Relaxed structures: HfTi3C2N2

In HfTi3C2N2, one N atom in 8 was replaced by O or S. All runs used one cell of 32 atoms, in which the atoms and the lattice relaxed.

O substituting for N in HfTi3C2N2 (R-3m), 1 in 8, relaxed in r2SCAN:
{"group": "R3m", "cell": {"a": 6.189, "c": 30.177}, "sites": [["C", "3a", 0, 0, 0.3796], ["C", "3a", 0, 0, 0.6205], ["C", "9b", 0.0005, 0.5003, 0.3796], ["C", "9b", 0.0011, 0.5005, 0.6202], ["Hf", "3a", 0, 0, 0.9995], ["Hf", "9b", 0.0007, 0.5003, 0.0005], ["N", "3a", 0, 0, 0.1266], ["N", "9b", 0.1671, 0.3342, 0.2061], ["N", "9b", 0.1674, 0.3347, 0.4613], ["O", "3a", 0, 0, 0.8718], ["Ti", "3a", 0, 0, 0.2479], ["Ti", "3a", 0, 0, 0.5], ["Ti", "3a", 0, 0, 0.7525], ["Ti", "9b", 0.0013, 0.5006, 0.7522], ["Ti", "9b", 0.0082, 0.5041, 0.2484], ["Ti", "9b", 0.1743, 0.3486, 0.8324]]}

O substituting for N in HfTi3C2N2 (R-3m), 1 in 8, relaxed in PBEsol:
{"group": "R3m", "cell": {"a": 6.147, "c": 29.953}, "sites": [["C", "3a", 0, 0, 0.3798], ["C", "3a", 0, 0, 0.6205], ["C", "9b", 0.0005, 0.5002, 0.3797], ["C", "9b", 0.001, 0.5005, 0.6201], ["Hf", "3a", 0, 0, 0.9996], ["Hf", "9b", 0.0006, 0.5003, 0.0004], ["N", "3a", 0, 0, 0.1265], ["N", "9b", 0.1671, 0.3342, 0.2062], ["N", "9b", 0.1674, 0.3348, 0.4611], ["O", "3a", 0, 0, 0.8718], ["Ti", "3a", 0, 0, 0.2474], ["Ti", "3a", 0, 0, 0.5], ["Ti", "3a", 0, 0, 0.7529], ["Ti", "9b", 0.0012, 0.5006, 0.7525], ["Ti", "9b", 0.0079, 0.504, 0.248], ["Ti", "9b", 0.174, 0.348, 0.8325]]}

O substituting for N in HfTi3C2N2 (R-3m), 1 in 8, relaxed in HSE06:
{"group": "R3m", "cell": {"a": 6.163, "c": 30.045}, "sites": [["C", "3a", 0, 0, 0.3798], ["C", "3a", 0, 0, 0.6199], ["C", "9b", 0.1673, 0.3345, 0.9534], ["C", "9b", 0.1673, 0.3345, 0.7135], ["Hf", "3a", 0, 0, 0.0007], ["Hf", "9b", 0.1671, 0.3342, 0.3328], ["N", "3a", 0, 0, 0.8744], ["N", "9b", 0.0014, 0.5007, 0.8718], ["N", "9b", 0.0026, 0.5013, 0.1271], ["O", "3a", 0, 0, 0.1283], ["Ti", "3a", 0, 0, 0.2474], ["Ti", "3a", 0, 0, 0.5001], ["Ti", "3a", 0, 0, 0.7521], ["Ti", "9b", 0.0215, 0.5107, 0.501], ["Ti", "9b", 0.1684, 0.3367, 0.5809], ["Ti", "9b", 0.171, 0.3421, 0.0852]]}

S substituting for N in HfTi3C2N2 (R-3m), 1 in 8, relaxed in r2SCAN:
{"group": "R3m", "cell": {"a": 6.254, "c": 30.484}, "sites": [["C", "3a", 0, 0, 0.3793], ["C", "3a", 0, 0, 0.6228], ["C", "9b", 0.0019, 0.5009, 0.3794], ["C", "9b", 0.1671, 0.3341, 0.9546], ["Hf", "3a", 0, 0, 0.9997], ["Hf", "9b", 0.0016, 0.5008, 0.0013], ["N", "3a", 0, 0, 0.1224], ["N", "9b", 0.0049, 0.5025, 0.127], ["N", "9b", 0.1676, 0.3353, 0.2064], ["S", "3a", 0, 0, 0.8711], ["Ti", "3a", 0, 0, 0.2491], ["Ti", "3a", 0, 0, 0.4982], ["Ti", "3a", 0, 0, 0.7526], ["Ti", "9b", 0.0023, 0.5012, 0.7515], ["Ti", "9b", 0.0189, 0.5094, 0.2503], ["Ti", "9b", 0.186, 0.3719, 0.8311]]}

S substituting for N in HfTi3C2N2 (R-3m), 1 in 8, relaxed in PBEsol:
{"group": "R3m", "cell": {"a": 6.21, "c": 30.233}, "sites": [["C", "3a", 0, 0, 0.3771], ["C", "3a", 0, 0, 0.6204], ["C", "9b", 0.0005, 0.5003, 0.3789], ["C", "9b", 0.1675, 0.3349, 0.9539], ["Hf", "3a", 0, 0, 0.0003], ["Hf", "9b", 0.1675, 0.335, 0.3321], ["N", "3a", 0, 0, 0.8775], ["N", "9b", 0.0017, 0.5008, 0.1269], ["N", "9b", 0.1682, 0.3365, 0.2062], ["S", "3a", 0, 0, 0.1287], ["Ti", "3a", 0, 0, 0.247], ["Ti", "3a", 0, 0, 0.5013], ["Ti", "3a", 0, 0, 0.7516], ["Ti", "9b", 0.0364, 0.5182, 0.5025], ["Ti", "9b", 0.1676, 0.3353, 0.5816], ["Ti", "9b", 0.1762, 0.3525, 0.0832]]}

S substituting for N in HfTi3C2N2 (R-3m), 1 in 8, relaxed in HSE06:
{"group": "R3m", "cell": {"a": 6.227, "c": 30.364}, "sites": [["C", "3a", 0, 0, 0.3796], ["C", "3a", 0, 0, 0.6223], ["C", "9b", 0.0026, 0.5013, 0.3797], ["C", "9b", 0.167, 0.334, 0.9542], ["Hf", "3a", 0, 0, 0.9996], ["Hf", "9b", 0.0017, 0.5009, 0.0013], ["N", "3a", 0, 0, 0.1216], ["N", "9b", 0.0066, 0.5033, 0.1273], ["N", "9b", 0.1684, 0.3368, 0.2066], ["S", "3a", 0, 0, 0.8704], ["Ti", "3a", 0, 0, 0.2494], ["Ti", "3a", 0, 0, 0.4977], ["Ti", "3a", 0, 0, 0.7526], ["Ti", "9b", 0.0037, 0.5019, 0.7517], ["Ti", "9b", 0.0183, 0.5091, 0.25], ["Ti", "9b", 0.1882, 0.3765, 0.8314]]}
